Relaxed structures from a DFT study of W on Hf's site in HfO2 (Pca21)

They can include metastable forms and reference structures, such as a clean host or a free molecule. Learned potentials proposed many of the starting structures, and made any amorphous part.

A periodic cell (Hf31O64W, charge +2), relaxed in DD-RSH-CAM:
96
Lattice="10.4923 0 0 5.2462 -10.0601 0 5.2462 0 -10.1175" pbc="T T T"
Hf 15.927 -8.885 -10.09
Hf 13.296 -6.201 -10.087
Hf 18.463 -6.19 -10.053
Hf 10.676 -3.881 -10.097
Hf 15.894 -3.843 -10.109
Hf 8.094 -1.224 -10.067
Hf 13.28 -1.191 -10.113
O 19.941 -9.828 -8.935
O 6.689 -0.133 -8.901
O 14.585 -9.9 -8.836
O 11.906 -5.223 -8.833
O 17.146 -5.19 -8.843
O 9.288 -4.857 -8.846
O 14.522 -4.85 -8.849
O 11.987 -0.137 -8.826
O 11.147 -7.932 -8.466
O 16.448 -7.848 -8.327
O 8.567 -7.188 -8.293
O 13.814 -7.21 -8.309
O 5.98 -2.832 -8.332
O 11.222 -2.838 -8.337
O 8.602 -2.176 -8.299
O 13.846 -2.137 -8.327
Hf 12.983 -8.898 -7.58
Hf 10.318 -6.198 -7.569
Hf 15.554 -6.194 -7.552
Hf 7.703 -3.85 -7.557
Hf 12.944 -3.836 -7.573
Hf 5.099 -1.187 -7.565
Hf 18.169 -8.83 -7.521
Hf 10.359 -1.179 -7.541
O 9.072 -9.883 -6.361
O 14.316 -9.874 -6.309
O 6.449 -5.198 -6.316
O 11.694 -5.194 -6.318
O 9.085 -4.858 -6.325
O 14.309 -4.847 -6.315
O 6.463 -0.171 -6.344
O 11.687 -0.156 -6.277
O 12.361 -7.849 -5.862
O 7.129 -7.864 -5.766
O 9.757 -7.225 -5.808
O 15.01 -7.208 -5.773
O 7.151 -2.845 -5.788
O 12.391 -2.827 -5.807
O 4.532 -2.169 -5.797
O 9.775 -2.176 -5.776
Hf 10.661 -8.887 -5.056
Hf 15.89 -8.872 -5.009
Hf 8.041 -6.194 -5.045
Hf 13.268 -6.205 -5.05
Hf 10.667 -3.852 -5.041
Hf 5.41 -3.839 -5.047
Hf 8.034 -1.174 -5.045
Hf 13.282 -1.168 -5.045
O 9.278 -9.869 -3.797
O 14.519 -9.888 -3.77
O 6.645 -5.219 -3.785
O 11.914 -5.207 -3.78
O 9.281 -4.854 -3.789
O 14.531 -4.844 -3.794
O 6.652 -0.176 -3.8
O 11.916 -0.189 -3.73
O 11.225 -7.866 -3.283
O 5.969 -2.857 -3.253
O 11.219 -2.855 -3.256
O 3.349 -2.195 -3.277
O 5.975 -7.878 -3.227
O 8.578 -7.209 -3.249
O 13.856 -7.22 -3.248
O 8.584 -2.18 -3.245
Hf 5.097 -6.174 -2.581
Hf 7.722 -8.874 -2.52
Hf 12.934 -8.876 -2.522
Hf 10.323 -6.204 -2.513
Hf 7.702 -3.86 -2.514
Hf 12.953 -3.863 -2.511
Hf 5.07 -1.186 -2.525
Hf 10.303 -1.2 -2.533
O 9.038 -9.928 -1.257
O 3.829 -4.979 -1.252
O 9.074 -4.857 -1.255
O 6.46 -0.184 -1.256
O 14.366 -9.82 -1.21
O 6.452 -5.267 -1.248
O 11.681 -5.197 -1.244
O 1.078 -0.076 -1.194
O 12.411 -7.857 -0.74
O 9.74 -7.251 -0.746
O 7.164 -2.871 -0.721
O 1.898 -2.822 -0.75
O 4.532 -2.233 -0.748
O 9.767 -2.17 -0.744
O 7.113 -7.972 -0.613
O 4.621 -7.418 -0.637
W 5.43 -8.902 -0.003

A periodic cell (Hf31O64W, charge +1, net moment 1 μB), relaxed in DD-RSH-CAM:
96
Lattice="10.4923 0 0 5.2462 -10.0601 0 5.2462 0 -10.1175" pbc="T T T"
W 10.692 -8.878 -10.108
Hf 15.913 -8.883 -10.099
Hf 13.286 -6.197 -10.097
Hf 18.51 -6.215 -10.082
Hf 10.672 -3.858 -10.099
Hf 15.904 -3.846 -10.107
Hf 8.058 -1.197 -10.085
Hf 13.303 -1.165 -10.105
O 19.845 -9.814 -8.871
O 17.154 -5.2 -8.854
O 14.524 -4.854 -8.851
O 6.648 -0.163 -8.882
O 14.548 -9.891 -8.84
O 11.904 -5.22 -8.837
O 9.292 -4.853 -8.847
O 11.941 -0.16 -8.838
O 11.148 -7.943 -8.441
O 16.447 -7.869 -8.324
O 8.569 -7.184 -8.296
O 13.807 -7.215 -8.319
O 5.966 -2.845 -8.321
O 11.212 -2.847 -8.319
O 8.587 -2.174 -8.311
O 13.835 -2.149 -8.32
Hf 12.965 -8.903 -7.581
Hf 18.194 -8.861 -7.559
Hf 10.314 -6.201 -7.574
Hf 15.562 -6.205 -7.568
Hf 7.698 -3.852 -7.57
Hf 12.946 -3.841 -7.573
Hf 5.083 -1.17 -7.583
Hf 10.341 -1.178 -7.557
O 9.072 -9.887 -6.329
O 14.313 -9.88 -6.314
O 6.446 -5.203 -6.32
O 11.691 -5.197 -6.321
O 9.079 -4.861 -6.327
O 14.312 -4.853 -6.318
O 6.457 -0.174 -6.334
O 11.693 -0.167 -6.299
O 12.37 -7.855 -5.853
O 7.145 -7.875 -5.779
O 9.768 -7.219 -5.803
O 15.012 -7.215 -5.791
O 7.157 -2.853 -5.782
O 12.398 -2.84 -5.796
O 4.534 -2.175 -5.794
O 9.777 -2.177 -5.782
Hf 10.663 -8.885 -5.051
Hf 13.277 -6.207 -5.053
Hf 15.904 -8.875 -5.031
Hf 8.035 -6.203 -5.046
Hf 5.412 -3.846 -5.044
Hf 10.664 -3.85 -5.043
Hf 8.037 -1.18 -5.04
Hf 13.288 -1.178 -5.043
O 9.288 -9.875 -3.788
O 14.535 -9.886 -3.775
O 6.659 -5.21 -3.784
O 11.915 -5.203 -3.789
O 9.287 -4.852 -3.79
O 14.537 -4.854 -3.787
O 6.667 -0.168 -3.794
O 11.921 -0.184 -3.754
O 5.976 -7.876 -3.257
O 11.223 -7.868 -3.276
O 8.583 -7.205 -3.251
O 13.844 -7.216 -3.267
O 5.971 -2.849 -3.255
O 11.217 -2.847 -3.257
O 3.352 -2.188 -3.264
O 8.59 -2.171 -3.242
Hf 7.712 -8.877 -2.521
Hf 12.952 -8.872 -2.512
Hf 5.09 -6.205 -2.535
Hf 10.326 -6.204 -2.515
Hf 12.954 -3.859 -2.516
Hf 7.704 -3.849 -2.511
Hf 5.081 -1.18 -2.518
Hf 10.322 -1.182 -2.513
O 9.057 -9.904 -1.257
O 6.457 -5.226 -1.253
O 11.693 -5.2 -1.255
O 3.832 -4.918 -1.253
O 9.078 -4.852 -1.256
O 6.469 -0.179 -1.258
O 14.376 -9.818 -1.216
O 1.139 -0.082 -1.22
O 7.091 -7.919 -0.675
O 12.383 -7.864 -0.738
O 4.55 -7.335 -0.715
O 9.739 -7.234 -0.742
O 7.165 -2.85 -0.716
O 1.901 -2.828 -0.747
O 4.53 -2.2 -0.734
O 9.779 -2.166 -0.732

A periodic cell (Hf31O64W, net moment 2 μB), relaxed in DD-RSH-CAM:
96
Lattice="10.4923 0 0 5.2462 -10.0601 0 5.2462 0 -10.1175" pbc="T T T"
W 10.699 -8.91 -10.076
Hf 15.908 -8.888 -10.106
Hf 13.274 -6.211 -10.102
Hf 18.542 -6.23 -10.09
Hf 10.665 -3.85 -10.098
Hf 15.909 -3.86 -10.102
Hf 8.04 -1.181 -10.102
Hf 13.3 -1.162 -10.108
O 19.78 -9.848 -8.861
O 6.63 -0.18 -8.856
O 14.522 -9.882 -8.848
O 11.912 -5.204 -8.843
O 17.157 -5.209 -8.846
O 9.293 -4.85 -8.84
O 14.53 -4.853 -8.845
O 11.906 -0.181 -8.846
O 11.207 -7.882 -8.401
O 16.448 -7.881 -8.32
O 8.575 -7.193 -8.287
O 13.824 -7.213 -8.318
O 5.957 -2.853 -8.311
O 11.206 -2.85 -8.308
O 8.577 -2.175 -8.311
O 13.829 -2.164 -8.315
Hf 12.946 -8.89 -7.581
Hf 18.192 -8.881 -7.578
Hf 10.322 -6.205 -7.578
Hf 15.57 -6.205 -7.576
Hf 7.697 -3.856 -7.571
Hf 12.947 -3.848 -7.571
Hf 5.072 -1.17 -7.58
Hf 10.323 -1.176 -7.572
O 9.07 -9.887 -6.323
O 14.314 -9.883 -6.321
O 6.447 -5.208 -6.315
O 11.695 -5.203 -6.319
O 9.076 -4.856 -6.316
O 14.317 -4.853 -6.313
O 6.45 -0.174 -6.323
O 11.695 -0.177 -6.313
O 7.154 -7.881 -5.789
O 12.388 -7.866 -5.82
O 9.782 -7.215 -5.793
O 15.018 -7.216 -5.795
O 7.157 -2.854 -5.78
O 12.403 -2.849 -5.783
O 4.534 -2.181 -5.784
O 9.781 -2.177 -5.783
Hf 10.663 -8.886 -5.042
Hf 15.91 -8.881 -5.045
Hf 8.038 -6.208 -5.044
Hf 13.289 -6.208 -5.044
Hf 5.417 -3.856 -5.035
Hf 10.663 -3.851 -5.04
Hf 8.04 -1.181 -5.042
Hf 13.29 -1.178 -5.039
O 9.292 -9.885 -3.79
O 14.539 -9.885 -3.788
O 6.674 -5.205 -3.782
O 11.917 -5.207 -3.789
O 9.295 -4.855 -3.785
O 14.543 -4.864 -3.776
O 6.673 -0.172 -3.79
O 11.914 -0.181 -3.772
O 5.972 -7.871 -3.282
O 11.219 -7.877 -3.263
O 8.592 -7.215 -3.261
O 13.836 -7.219 -3.261
O 5.967 -2.846 -3.252
O 3.344 -2.186 -3.252
O 11.213 -2.849 -3.25
O 8.592 -2.175 -3.248
Hf 7.688 -8.874 -2.507
Hf 12.961 -8.885 -2.507
Hf 5.084 -6.231 -2.491
Hf 10.327 -6.209 -2.512
Hf 7.704 -3.85 -2.51
Hf 12.951 -3.862 -2.51
Hf 5.081 -1.175 -2.517
Hf 10.329 -1.168 -2.504
O 9.075 -9.887 -1.261
O 6.451 -5.202 -1.253
O 11.697 -5.211 -1.258
O 9.072 -4.859 -1.255
O 6.464 -0.182 -1.261
O 14.359 -9.863 -1.25
O 3.83 -4.877 -1.248
O 1.204 -0.16 -1.224
O 7.117 -7.874 -0.742
O 12.389 -7.883 -0.727
O 4.529 -7.255 -0.703
O 9.76 -7.222 -0.732
O 1.91 -2.852 -0.726
O 7.157 -2.846 -0.719
O 4.529 -2.182 -0.727
O 9.778 -2.183 -0.726

A periodic cell (Hf31O64W, charge -1, net moment 3 μB), relaxed in DD-RSH-CAM:
96
Lattice="10.4923 0 0 5.2462 -10.0601 0 5.2462 0 -10.1175" pbc="T T T"
Hf 15.898 -8.878 -10.107
Hf 13.296 -6.18 -10.113
Hf 18.574 -6.244 -10.104
Hf 10.663 -3.852 -10.111
Hf 15.925 -3.867 -10.108
Hf 13.291 -1.175 -10.109
W 10.88 -8.809 -9.924
O 14.533 -9.883 -8.863
O 19.806 -9.871 -8.889
O 11.916 -0.178 -8.859
O 11.909 -5.22 -8.84
O 17.165 -5.223 -8.85
O 9.288 -4.835 -8.844
O 14.538 -4.847 -8.844
O 6.681 -0.207 -8.805
O 16.459 -7.889 -8.309
O 8.579 -7.181 -8.282
O 13.828 -7.212 -8.327
O 5.964 -2.859 -8.313
O 11.221 -2.852 -8.323
O 8.59 -2.183 -8.32
O 13.84 -2.178 -8.293
O 11.184 -7.893 -8.095
Hf 18.222 -8.892 -7.605
Hf 15.581 -6.209 -7.579
Hf 7.697 -3.855 -7.583
Hf 12.953 -3.854 -7.568
Hf 5.079 -1.161 -7.596
Hf 10.329 -1.175 -7.596
Hf 12.969 -8.877 -7.54
Hf 10.313 -6.17 -7.541
O 9.092 -9.877 -6.333
O 14.344 -9.892 -6.336
O 6.451 -5.214 -6.316
O 11.704 -5.199 -6.301
O 14.326 -4.854 -6.315
O 9.068 -4.849 -6.308
O 6.467 -0.187 -6.305
O 11.719 -0.189 -6.338
O 7.18 -7.893 -5.798
O 15.035 -7.216 -5.801
O 7.161 -2.857 -5.788
O 12.409 -2.851 -5.78
O 4.542 -2.178 -5.782
O 9.791 -2.184 -5.809
O 12.445 -7.903 -5.72
O 9.793 -7.184 -5.736
Hf 10.676 -8.879 -5.051
Hf 15.925 -8.894 -5.071
Hf 8.05 -1.178 -5.052
Hf 13.298 -1.173 -5.057
Hf 8.038 -6.219 -5.031
Hf 13.309 -6.207 -5.023
Hf 5.42 -3.858 -5.039
Hf 10.666 -3.839 -5.02
O 9.287 -9.88 -3.802
O 14.546 -9.878 -3.827
O 6.684 -5.197 -3.784
O 11.926 -5.209 -3.784
O 9.302 -4.863 -3.785
O 14.554 -4.867 -3.776
O 6.667 -0.194 -3.787
O 11.91 -0.183 -3.807
O 5.973 -7.872 -3.303
O 11.192 -7.888 -3.25
O 5.963 -2.847 -3.257
O 3.336 -2.182 -3.261
O 8.602 -2.213 -3.307
O 8.583 -7.211 -3.242
O 13.836 -7.213 -3.237
O 11.212 -2.855 -3.241
Hf 7.678 -8.891 -2.521
Hf 12.943 -8.902 -2.522
Hf 5.087 -6.249 -2.473
Hf 10.333 -6.213 -2.517
Hf 12.955 -3.86 -2.508
Hf 7.707 -3.848 -2.52
Hf 5.076 -1.168 -2.524
Hf 10.312 -1.151 -2.493
O 14.168 -10.051 -1.386
O 9.056 -9.878 -1.271
O 6.462 -5.192 -1.255
O 11.711 -5.216 -1.265
O 3.839 -4.858 -1.251
O 9.083 -4.847 -1.262
O 1.209 -0.185 -1.267
O 6.386 -0.163 -1.255
O 7.192 -7.83 -0.773
O 12.414 -7.9 -0.718
O 4.567 -7.219 -0.703
O 9.8 -7.189 -0.716
O 1.922 -2.859 -0.72
O 7.151 -2.843 -0.739
O 4.522 -2.183 -0.735
O 9.789 -2.211 -0.72
Hf 2.789 -1.165 -0.002

A periodic cell (Hf31O64W, charge -2, net moment 2 μB), relaxed in DD-RSH-CAM:
96
Lattice="10.4923 0 0 5.2462 -10.0601 0 5.2462 0 -10.1175" pbc="T T T"
Hf 15.905 -8.889 -10.115
Hf 13.265 -6.263 -10.071
Hf 18.587 -6.25 -10.094
Hf 15.914 -3.875 -10.1
Hf 10.649 -3.837 -10.105
Hf 13.313 -1.158 -10.111
W 11.089 -8.762 -9.858
O 14.548 -9.908 -8.896
O 19.831 -9.867 -8.9
O 11.925 -0.179 -8.873
O 11.889 -5.248 -8.822
O 17.162 -5.23 -8.848
O 9.279 -4.825 -8.836
O 14.528 -4.838 -8.838
O 6.634 -0.33 -8.792
O 16.447 -7.9 -8.306
O 8.554 -7.159 -8.262
O 5.945 -2.898 -8.291
O 11.227 -2.863 -8.316
O 8.596 -2.193 -8.33
O 13.836 -2.181 -8.291
O 13.835 -7.149 -8.248
O 11.063 -7.952 -7.935
Hf 12.904 -8.86 -7.636
Hf 18.242 -8.896 -7.624
Hf 15.59 -6.201 -7.573
Hf 12.956 -3.872 -7.569
Hf 7.694 -3.849 -7.583
Hf 5.074 -1.166 -7.599
Hf 10.326 -1.18 -7.604
Hf 10.296 -6.16 -7.519
O 14.353 -9.895 -6.382
O 11.738 -0.203 -6.364
O 9.099 -9.879 -6.345
O 6.456 -5.214 -6.299
O 11.708 -5.199 -6.289
O 9.067 -4.84 -6.298
O 14.335 -4.845 -6.297
O 6.474 -0.192 -6.306
O 7.192 -7.903 -5.816
O 15.051 -7.203 -5.788
O 7.165 -2.854 -5.786
O 12.415 -2.86 -5.778
O 4.545 -2.184 -5.765
O 9.798 -2.183 -5.812
O 12.459 -7.898 -5.683
O 9.791 -7.157 -5.7
Hf 10.692 -8.863 -5.077
Hf 15.916 -8.906 -5.122
Hf 8.053 -1.162 -5.079
Hf 13.305 -1.182 -5.072
Hf 8.033 -6.22 -5.029
Hf 13.328 -6.212 -5.003
Hf 5.428 -3.86 -5.017
Hf 10.67 -3.837 -5.012
O 14.541 -9.874 -3.856
O 9.29 -9.886 -3.833
O 6.708 -5.193 -3.76
O 11.937 -5.208 -3.772
O 9.313 -4.86 -3.772
O 14.584 -4.883 -3.752
O 6.665 -0.192 -3.797
O 11.895 -0.206 -3.832
O 5.959 -7.88 -3.387
O 8.597 -7.219 -3.271
O 3.333 -2.185 -3.265
O 8.607 -2.207 -3.315
O 11.186 -7.894 -3.234
O 13.847 -7.208 -3.192
O 11.211 -2.856 -3.236
O 5.967 -2.838 -3.248
Hf 7.67 -8.898 -2.591
Hf 12.939 -8.903 -2.53
Hf 10.317 -6.214 -2.508
Hf 12.96 -3.861 -2.494
Hf 7.716 -3.839 -2.496
Hf 5.071 -1.161 -2.538
Hf 10.307 -1.142 -2.5
Hf 5.138 -6.294 -2.424
O 8.913 -0.003 -1.415
O 9.046 -9.856 -1.303
O 11.696 -5.217 -1.257
O 6.379 -0.161 -1.268
O 1.211 -0.138 -1.274
O 6.438 -5.133 -1.24
O 3.826 -4.865 -1.24
O 9.06 -4.88 -1.247
O 7.097 -7.693 -1.031
O 12.423 -7.901 -0.714
O 9.776 -7.209 -0.691
O 1.915 -2.851 -0.718
O 7.152 -2.82 -0.725
O 4.516 -2.174 -0.748
O 9.79 -2.22 -0.732
O 4.613 -7.2 -0.629
Hf 2.778 -1.133 -0.014

A periodic cell (Hf31O64W, charge -3, net moment 1 μB), relaxed in DD-RSH-CAM:
96
Lattice="10.4923 0 0 5.2462 -10.0601 0 5.2462 0 -10.1175" pbc="T T T"
Hf 15.874 -3.891 -10.113
Hf 10.643 -3.822 -10.107
Hf 13.091 -6.394 -9.929
W 10.957 -8.422 -9.672
O 14.502 -9.872 -8.898
O 19.762 -9.789 -8.895
O 17.145 -5.209 -8.85
O 9.269 -4.824 -8.88
O 6.616 -0.172 -8.863
O 11.884 -0.163 -8.895
O 11.91 -5.106 -8.793
O 14.523 -4.84 -8.822
O 16.407 -7.888 -8.309
O 8.529 -7.147 -8.265
O 5.946 -2.843 -8.306
O 11.216 -2.811 -8.323
O 8.564 -2.165 -8.325
O 13.835 -2.131 -8.309
O 13.774 -7.108 -8.087
Hf 12.912 -8.88 -7.568
Hf 18.206 -8.89 -7.635
O 10.975 -8.187 -7.624
Hf 10.352 -6.245 -7.605
Hf 15.583 -6.179 -7.563
Hf 7.701 -3.845 -7.595
Hf 12.981 -3.824 -7.568
Hf 10.304 -1.16 -7.62
Hf 5.085 -1.103 -7.641
O 9.09 -9.878 -6.352
O 14.364 -9.892 -6.364
O 11.733 -0.2 -6.392
O 6.466 -5.208 -6.311
O 11.736 -5.24 -6.307
O 9.093 -4.847 -6.348
O 14.351 -4.813 -6.297
O 6.511 -0.27 -6.302
O 7.187 -7.898 -5.821
O 15.069 -7.172 -5.755
O 7.182 -2.886 -5.771
O 12.405 -2.866 -5.775
O 4.546 -2.176 -5.8
O 9.796 -2.192 -5.816
O 9.794 -7.135 -5.663
O 12.503 -7.956 -5.599
Hf 10.689 -8.861 -5.114
Hf 15.913 -8.902 -5.122
Hf 8.057 -1.185 -5.06
Hf 13.306 -1.178 -5.09
Hf 8.043 -6.213 -5.05
Hf 13.316 -6.198 -5.027
Hf 10.661 -3.879 -5.047
Hf 5.427 -3.843 -5.033
O 14.537 -9.883 -3.853
O 11.888 -0.187 -3.891
O 9.287 -9.891 -3.848
O 6.685 -5.201 -3.766
O 11.918 -5.207 -3.784
O 9.291 -4.874 -3.797
O 14.559 -4.869 -3.776
O 6.66 -0.19 -3.797
O 5.934 -7.891 -3.381
O 5.943 -2.838 -3.255
O 3.32 -2.184 -3.28
O 8.581 -2.226 -3.299
O 11.144 -7.905 -3.211
O 8.547 -7.215 -3.248
O 13.814 -7.186 -3.217
O 11.187 -2.866 -3.249
Hf 7.635 -8.931 -2.587
Hf 12.927 -8.882 -2.542
Hf 5.103 -6.268 -2.482
Hf 10.25 -6.228 -2.478
Hf 7.707 -3.866 -2.48
Hf 12.931 -3.856 -2.511
Hf 5.068 -1.152 -2.548
Hf 10.306 -1.154 -2.498
O 14.174 -10.034 -1.416
O 1.326 -0.323 -1.39
O 9.064 -9.837 -1.302
O 11.684 -5.249 -1.256
O 3.81 -4.852 -1.269
O 9.075 -4.832 -1.266
O 6.387 -0.16 -1.28
O 6.399 -5.166 -1.226
O 6.982 -7.796 -1.001
O 4.5 -7.244 -0.761
O 4.498 -2.158 -0.753
O 12.373 -7.883 -0.717
O 1.912 -2.905 -0.699
O 7.139 -2.806 -0.739
O 9.784 -2.193 -0.713
O 9.674 -7.213 -0.647
Hf 10.631 -8.883 -0.019
Hf 13.311 -6.214 -0.002
Hf 2.735 -1.135 -0.049
Hf 8.052 -1.129 -0.016

A periodic cell (Hf31O64W, charge -4), relaxed in DD-RSH-CAM:
96
Lattice="10.4923 0 0 5.2462 -10.0601 0 5.2462 0 -10.1175" pbc="T T T"
Hf 15.882 -3.905 -10.115
Hf 10.638 -3.828 -10.109
Hf 18.931 -6.477 -9.947
Hf 13.097 -6.38 -9.944
W 10.881 -8.332 -9.676
O 14.48 -9.864 -8.903
O 19.685 -9.767 -8.867
O 17.168 -5.231 -8.91
O 6.57 -0.158 -8.867
O 11.848 -0.194 -8.885
O 11.938 -5.072 -8.833
O 9.299 -4.821 -8.827
O 14.538 -4.834 -8.825
O 16.393 -7.929 -8.28
O 5.951 -2.841 -8.297
O 11.215 -2.808 -8.319
O 8.56 -2.167 -8.331
O 13.843 -2.128 -8.323
O 13.793 -7.105 -8.107
O 8.405 -7.058 -7.916
Hf 12.902 -8.86 -7.589
Hf 18.173 -8.922 -7.577
O 10.958 -8.183 -7.644
Hf 10.346 -6.246 -7.556
Hf 15.617 -6.173 -7.605
Hf 7.695 -3.881 -7.636
Hf 12.988 -3.82 -7.585
Hf 10.284 -1.164 -7.625
Hf 5.075 -1.085 -7.645
O 14.348 -9.887 -6.368
O 11.721 -0.207 -6.381
O 9.091 -9.88 -6.322
O 6.483 -5.208 -6.34
O 11.764 -5.222 -6.337
O 9.114 -4.817 -6.322
O 14.377 -4.8 -6.32
O 6.502 -0.257 -6.303
O 15.09 -7.155 -5.771
O 7.183 -2.881 -5.788
O 12.413 -2.859 -5.789
O 4.544 -2.167 -5.802
O 9.802 -2.173 -5.806
O 7.191 -7.947 -5.741
O 12.499 -7.941 -5.629
O 9.851 -7.114 -5.588
Hf 10.705 -8.87 -5.083
Hf 15.899 -8.897 -5.116
Hf 8.06 -6.227 -5.081
Hf 13.321 -6.184 -5.069
Hf 5.438 -3.828 -5.068
Hf 8.054 -1.186 -5.064
Hf 13.301 -1.192 -5.053
Hf 10.672 -3.871 -5.046
O 11.882 -0.189 -3.878
O 9.301 -9.898 -3.832
O 14.538 -9.881 -3.843
O 6.687 -5.199 -3.811
O 11.929 -5.205 -3.831
O 9.284 -4.851 -3.784
O 14.547 -4.832 -3.795
O 6.678 -0.171 -3.792
O 5.937 -7.884 -3.399
O 8.534 -7.214 -3.266
O 13.809 -7.181 -3.286
O 5.94 -2.831 -3.279
O 11.2 -2.848 -3.275
O 3.31 -2.184 -3.257
O 8.576 -2.224 -3.305
O 11.161 -7.908 -3.166
Hf 7.623 -8.91 -2.58
Hf 5.11 -6.226 -2.586
Hf 12.957 -8.86 -2.526
Hf 10.23 -6.219 -2.484
Hf 7.699 -3.871 -2.493
Hf 12.914 -3.899 -2.469
Hf 5.06 -1.16 -2.533
Hf 10.308 -1.162 -2.495
O 11.532 -5.102 -1.383
O 1.298 -0.296 -1.373
O 8.91 -0.007 -1.416
O 9.058 -9.843 -1.299
O 6.346 -5.143 -1.28
O 6.381 -0.146 -1.275
O 3.792 -4.948 -1.228
O 8.958 -4.898 -1.244
O 7.034 -7.785 -1.008
O 4.586 -7.41 -1.008
O 7.115 -2.799 -0.752
O 4.489 -2.168 -0.754
O 1.917 -2.878 -0.692
O 9.765 -2.22 -0.731
O 12.452 -7.901 -0.639
O 9.715 -7.214 -0.646
Hf 10.638 -8.879 -0.008
Hf 2.709 -1.111 -0.046
Hf 8.03 -1.133 -0.016
